Mg2GeSiO6 (P21/c)

The starting structure is that of MgSiO3 (Pnma), with half of the Si replaced by Ge in one ordered arrangement.

Method
HSE06: hybrid DFT (our DFT code), gave the structure
r2SCAN: meta-GGA DFT (our DFT code), relaxed for itself
SevenNet-l3i5+D3(BJ): machine-learned potential, relaxed for itself
r2SCAN+rVV10: meta-GGA DFT (our DFT code), relaxed for itself

Computing times, on virtual CPUs of a shared AMD EPYC server
Method | k-points | One run
HSE06 (our DFT code) | 6×5×3 | 87 s on 2 CPUs
HSE06 (VASP) | 3×3×2 | not given
r2SCAN (our DFT code) | 6×5×3 | 55 s on 1 CPU
r2SCAN+rVV10 (our DFT code) | 6×5×3 | 29 s on 1 CPU
MS0 (VASP) | 6×5×3 | not given
HISS (our DFT code) | 3×3×2 | 63 s on 1 CPU
SevenNet-l3i5+D3(BJ) | n/a | 1 s on 1 CPU
One run is the wall time to compute the 20-atom cell from scratch, at fixed geometry with those k-points, plus any analysis of its bands, orbitals and charges, which differs between methods. Semilocal runs correct the energies, forces and stresses of HSE06 (VASP) and HISS (our DFT code) for a coarse k-mesh, and a single run's time leaves them out.

Properties
Property | HSE06 | r2SCAN | SevenNet-l3i5+D3(BJ) | r2SCAN+rVV10
Band gap (eV) | 6.27 | 5.04 | n/a | 5.10
Formation energy (eV/atom) | −2.413 | −2.555 | −2.438 | −2.628
Volume per atom (Å³) | 8.59 | 8.64 | 8.73 | 8.59
Bulk modulus (GPa) | n/a | n/a | 205 | n/a
Harmonic-mean electron mass (m_e) | n/a | 0.479 | n/a | 0.478
Harmonic-mean hole mass (m_e) | n/a | 1.57 | n/a | 1.55
Shear modulus (GPa) | n/a | n/a | 130 | n/a

In HSE06 the gap is nearly direct; the conduction edge is mainly Ge s and O s.

Stability
At 0 K, PBEsol in our DFT code finds no imaginary vibration at the zone centre.

Structure
The crystal is monoclinic, P21/c (No. 14), with a = 4.851 Å, b = 5.023 Å, c = 8.550 Å, β = 124.4°. Its sites are O 4e (0.258, 0.809, 0.057), 4e (0.375, 0.295, 0.060), 4e (0.145, 0.457, 0.257); Mg 4e (0.266, 0.058, 0.250); Si 2b (1/2, 0, 0); Ge 2c (0, 0, 1/2). Mg has 8 O at 2.02 to 2.50 Å; Si has 6 O at 1.78 to 1.81 Å; Ge has 6 O at 1.87 to 1.91 Å.